Relaxed structures: WCrTe4

Biaxial strain was applied to WCrTe4 in the (0001) plane. Positive strain is tensile. The atoms and the rest of the lattice relaxed, so that the only stress is the imposed one.

WCrTe4 (P-6m2), -2.4% biaxial strain in the (0001) plane, spin-polarized, relaxed in rev-vdW-DF2 (VASP) (doubtful: the cells may be in different spin or electronic states, so their differences needn't come from the stated change):
{"group": "P-6m2", "cell": {"a": 3.494, "c": 13.95}, "sites": [["Cr", "1a", 0, 0, 0], ["Te", "2g", 0, 0, 0.368], ["Te", "2h", "1/3", "2/3", 0.1216], ["W", "1d", "1/3", "2/3", 0.5]]}

WCrTe4 (P-6m2), -1.2% biaxial strain in the (0001) plane, spin-polarized, relaxed in rev-vdW-DF2 (VASP):
{"group": "P-6m2", "cell": {"a": 3.537, "c": 13.92}, "sites": [["Cr", "1a", 0, 0, 0], ["Te", "2g", 0, 0, 0.369], ["Te", "2h", "1/3", "2/3", 0.1235], ["W", "1d", "1/3", "2/3", 0.5]]}

WCrTe4 (P-6m2), +1.2% biaxial strain in the (0001) plane, spin-polarized, relaxed in rev-vdW-DF2 (VASP):
{"group": "P-6m2", "cell": {"a": 3.623, "c": 13.601}, "sites": [["Cr", "1a", 0, 0, 0], ["Te", "2g", 0, 0, 0.3685], ["Te", "2h", "1/3", "2/3", 0.124], ["W", "1d", "1/3", "2/3", 0.5]]}

WCrTe4 (P-6m2), +2.4% biaxial strain in the (0001) plane, spin-polarized, relaxed in rev-vdW-DF2 (VASP):
{"group": "P-6m2", "cell": {"a": 3.666, "c": 13.443}, "sites": [["Cr", "1a", 0, 0, 0], ["Te", "2g", 0, 0, 0.3682], ["Te", "2h", "1/3", "2/3", 0.1242], ["W", "1d", "1/3", "2/3", 0.5]]}

WCrTe4 (P-6m2), +2.4% biaxial strain in the (0001) plane, other dimensions held, spin-polarized, relaxed in rev-vdW-DF2 (VASP):
{"group": "P-6m2", "cell": {"a": 3.666, "c": 13.801}, "sites": [["Cr", "1a", 0, 0, 0], ["Te", "2g", 0, 0, 0.3713], ["Te", "2h", "1/3", "2/3", 0.1217], ["W", "1d", "1/3", "2/3", 0.5]]}
